Computed properties of LiTlBr2 (Cmcm)

The starting structure is a calculated one, made by putting other elements into a structure from the Materials Project or the Crystallography Open Database and relaxing it with the learned potential PET-OMat.

r2SCAN: meta-GGA DFT (our DFT code), gave the structure
HSE06: hybrid DFT (our DFT code), relaxed for itself
PBEsol: plane-wave DFT (our DFT code), relaxed for itself
r2SCAN+rVV10+SOC: meta-GGA DFT (our DFT code), relaxed for itself

Computing times, on virtual CPUs of a shared Intel Xeon server
Method | k-points | One run
r2SCAN (our DFT code) | 6×6×3 | 1.8 min on 1 CPU
PBEsol (our DFT code) | 6×6×3 | 52 s on 1 CPU
r2SCAN+rVV10+SOC (our DFT code) | 6×6×3 | 1.9 min on 2 CPUs
DD-r2SCANH (VASP) | 3×3×2 | not given
HSE06 (our DFT code) | 4×4×2 | 2.5 min on 1 CPU
One run is the wall time to compute the 8-atom cell from scratch, at fixed geometry with those k-points, plus any analysis of its bands, orbitals and charges, which differs between methods. One run of DD-r2SCANH (VASP) leaves out the run for its permittivity. Semilocal runs correct the energies, forces and stresses of HSE06 (our DFT code) for a coarse k-mesh, and a single run's time leaves them out.

The formation energy's elemental references include the Br2 molecule. The HSE06 k-mesh is coarse, which can put its gap about 0.05 eV off.

Orthorhombic, Cmcm (No. 63), with a = 4.277 Å, b = 14.876 Å, c = 7.535 Å
Li 4c (0, 0.1126, 3/4)
Br 4a (0, 0, 0), 4c (0, 0.2983, 1/4)
Tl 4c (0, 0.6229, 1/4)

Li has 4 Br at 2.52 Å; Tl has 6 Br at 3.37 to 3.39 Å.

At 0 K, r2SCAN finds a vibration that is very soft or unstable.

Property | r2SCAN | HSE06 | PBEsol | r2SCAN+rVV10+SOC
Band gap (eV) | 3.51 | 3.90 | 2.94 | 3.07
Formation energy (eV/atom) | −1.440 | −1.340 | −1.260 | −1.430
Volume per atom (Å³) | 29.96 | 30.69 | 28.65 | 28.86
Harmonic-mean electron mass (m_e) | 0.526 | 0.514 | 0.471 | 0.607
Harmonic-mean hole mass (m_e) | 0.74 | 0.71 | 0.67 | 0.70
Long-wavelength refractive index | 1.94 | n/a | 2.06 | n/a

In r2SCAN the gap is indirect; the valence edge is mainly Br p and Tl s; the conduction edge is mainly Tl p. The hybrid DD-r2SCANH in the program VASP disagrees on the band gap, giving 4.96 eV. mBEEF in the program VASP has no result, as its relaxation didn't settle in 14 steps.